Relaxed structures: C

Sheets with different numbers of (001) layers were taken from layered C, stacked as in the bulk. Each sheet stands free in vacuum, and its atoms and in-plane lattice relaxed.

A sheet of C (Fmmm), 4 layers, relaxed in r2SCAN+rVV10 (our DFT code):
8
Lattice="2.4552 -0.0006 0 -1.227 2.1266 0 0 0 23.1163" pbc="T T F"
C 1.841 0.354 6.471
C -0.613 1.772 6.471
C 1.228 0.708 9.866
C 0 1.418 9.866
C 1.841 0.354 13.251
C -0.613 1.772 13.251
C 1.228 0.708 16.646
C 0 1.418 16.646

A sheet of C (Fmmm), 4 layers, relaxed in LDA (VASP):
8
Lattice="2.4481 -0.0006 0 -1.2235 2.1205 0 0 0 23.1163" pbc="T T F"
C 1.836 0.353 6.489
C -0.611 1.767 6.489
C 1.225 0.706 9.866
C 0 1.414 9.866
C 1.836 0.353 13.25
C -0.611 1.767 13.25
C 1.224 0.706 16.627
C 0 1.414 16.627
